Crystal record: Mn5Pb2Al (I4/mmm)

Mn5Pb2Al was built from Mn5Ga2Al (I4/mmm) by replacing Ga by Si, then replacing Si by Pb.

PBEsol: plane-wave DFT (our DFT code), gave the structure
HSE06: hybrid DFT (our DFT code), relaxed for itself
r2SCAN: meta-GGA DFT (our DFT code), relaxed for itself

Computing times, on virtual CPUs of a shared AMD EPYC server
Method | k-points | One run
PBEsol (our DFT code) | 9×9×9 | 81 s on 1 CPU
r2SCAN (our DFT code) | 9×9×9 | 92 s on 1 CPU
r2SCAN-L (VASP) | 9×9×9 | not given
HSE06 (our DFT code) | 7×7×7 | 51 s on 16 CPUs
HSE03 (our DFT code) | 7×7×7 | 45 s on 16 CPUs
PBEsol+DMFT (w2dynamics) | 8×8×8 | not given
One run is the wall time to compute the 8-atom cell from scratch, at fixed geometry with those k-points, plus any analysis of its bands, orbitals and charges, which differs between methods. DMFT's k-points and times are for primitive cells, which can have fewer atoms, and one run covers its bands and all the iterations of its loop.

A machine-learned potential finds that this structure, once disturbed, distorts and gains at least 53 meV per atom. Relaxed with PBEsol (GPAW) in place of PBEsol (our DFT code), this cell has proportions that differ by 4%, so its geometry is uncertain. The formation energy's elemental references include antiferromagnetic fcc Mn. HSE06 tends to make a metal's bands too wide and its moments too large, so a GGA is often nearer to measurement. The density of states is a broadened average over interpolated bands, and can be 20% or more from the value at the Fermi level itself. Bulk Mn5Pb2Al was computed with parallel spins. At its relaxed geometry under PBEsol, the lower of two antiparallel starts ends within 15 meV per magnetic atom, so the true order is left open.

The crystal is tetragonal (I4/mmm). Its primitive cell in extended XYZ format, in Å:
8
Lattice="-4.5263 0 0 0 4.5263 0 2.2632 -2.2632 -6.0292" pbc="T T T"
Al -2.263 2.263 0
Mn 0 0 0
Mn -2.263 0 -4.776
Mn 0 2.263 -1.253
Mn 0 2.263 -4.776
Mn -2.263 0 -1.253
Pb -2.263 2.263 -3.12
Pb 0 0 -2.909

Property | Method and value
Formation energy (eV/atom) | PBEsol gives 0.421
Spin moment per atom (μB) | PBEsol gives 1.64, HSE06 gives 2.67, r2SCAN gives 2.38
Volume per atom (Å³) | PBEsol gives 15.44
Density of states at E_F (states/eV per atom) | PBEsol gives 0.93, HSE06 gives 0.39, r2SCAN gives 0.48

It has no band gap in PBEsol, and the states at the Fermi level are mainly Mn d. It has none in HSE06 or HSE03 either. LDA in the program VASP disagrees on the density of states at E_F, giving 1.19 states/eV per atom. The machine-learned potential MACE-MPA-0 has no result, as it relaxes the crystal to another structure. Dynamical mean-field theory (PBEsol+DMFT in w2dynamics; U = 6 eV and J = 0.76 eV on Mn d) describes the paramagnet at 600 K. Such results depend on U and J. The paramagnet is a bad metal, in which d electrons of Mn scatter too strongly to form quasiparticles, so it has no mass enhancement. It has unscreened d moments of up to 3.1 μB.

At 0 K, PBEsol finds it unstable, with imaginary vibration at the zone centre (down to 81i cm⁻¹). In PBEsol it is unstable against its elements.